Ca5Au4In (P4/mmm)

The starting structure is a calculated one from the Alexandria database (agm003646137).

How was it computed?
PBEsol: plane-wave DFT (our DFT code), gave the structure
HSE06: hybrid DFT (our DFT code), at the PBEsol geometry
PET-OMAD-S: machine-learned potential, relaxed for itself
r2SCAN: meta-GGA DFT (VASP), relaxed for itself

Computing times, on virtual CPUs of a shared AMD EPYC server
Method | k-points | One run
PBEsol (our DFT code) | 9×9×2 | 41 s on 1 CPU
TM (VASP) | 9×9×2 | not given
r2SCAN (VASP) | 9×9×2 | not given
HSE06 (our DFT code) | 9×9×2 | 52 s on 8 CPUs
HSE12s (our DFT code) | 9×9×2 | 61 s on 8 CPUs
PET-OMAD-S | n/a | under 1 s on 1 CPU
One run is the wall time to compute the 10-atom cell from scratch, at fixed geometry with those k-points, plus any analysis of its bands, orbitals and charges, which differs between methods.

HSE06 tends to make a metal's bands too wide and its moments too large, so a GGA is often nearer to measurement. The density of states is a broadened average over interpolated bands, and can be 20% or more from the value at the Fermi level itself.

What does the calculation predict?
Formation energy (eV/atom): PBEsol gives −0.697, PET-OMAD-S gives −0.699, r2SCAN gives −0.770
Volume per atom (Å³): PBEsol gives 23.60, PET-OMAD-S gives 23.65, r2SCAN gives 24.44
Bulk modulus (GPa): PBEsol gives 53, PET-OMAD-S gives 50
Density of states at E_F (states/eV per atom): PBEsol gives 0.59, HSE06 gives 0.50, r2SCAN gives 0.57
Shear modulus (GPa): PBEsol gives 23, PET-OMAD-S gives 24
Debye temperature from elasticity (K): PBEsol gives 199, PET-OMAD-S gives 203

It has no band gap in PBEsol. It has none in HSE06 or HSE12s either.

What is known of its stability?
At 0 K, PBEsol finds no imaginary vibration at the zone centre.

Where are the atoms?
data_Ca5Au4In
_symmetry_space_group_name_H-M 'P4/mmm'
_symmetry_Int_Tables_number 123
_cell_length_a 3.552
_cell_length_b 3.552
_cell_length_c 18.703
_cell_angle_alpha 90
_cell_angle_beta 90
_cell_angle_gamma 90
loop_
_atom_site_label
_atom_site_fract_x
_atom_site_fract_y
_atom_site_fract_z
Ca1 0 0 0
Ca2 0 0 0.1927
Ca3 0 0 0.3841
In1 0.5 0.5 0.5
Au1 0.5 0.5 0.0954
Au2 0.5 0.5 0.2897